Relaxed structures: Cd4HgO5

In Cd4HgO5, every Cd atom was replaced by Mg, Mn, Zn or Pb. Each began in the structure of Cd4HgO5, and the atoms and the lattice relaxed within its symmetry.

Cd4HgO5 (I4/m), relaxed in PBEsol (VASP):
{"group": "I4/m", "cell": {"a": 7.512, "c": 4.712}, "sites": [["Cd", "8h", 0.1031, 0.699, 0.5], ["Hg", "2a", 0, 0, 0], ["O", "2b", 0, 0, 0.5], ["O", "8h", 0.1057, 0.6918, 0]]}

Cd4HgO5 (I4/m), relaxed in AM05 (Quantum ESPRESSO):
{"group": "I4/m", "cell": {"a": 7.529, "c": 4.714}, "sites": [["Cd", "8h", 0.1031, 0.6989, 0.5], ["Hg", "2a", 0, 0, 0], ["O", "2b", 0, 0, 0.5], ["O", "8h", 0.1061, 0.6916, 0]]}

Mn4HgO5 (I4/m), held on the lattice of Cd4HgO5, spin-polarized, relaxed in PBEsol (VASP):
{"group": "I4/m", "cell": {"a": 7.512, "c": 4.712}, "sites": [["Hg", "2a", 0, 0, 0], ["Mn", "8h", 0.1035, 0.7257, 0.5], ["O", "2b", 0, 0, 0.5], ["O", "8h", 0.1506, 0.3396, 0.5]]}
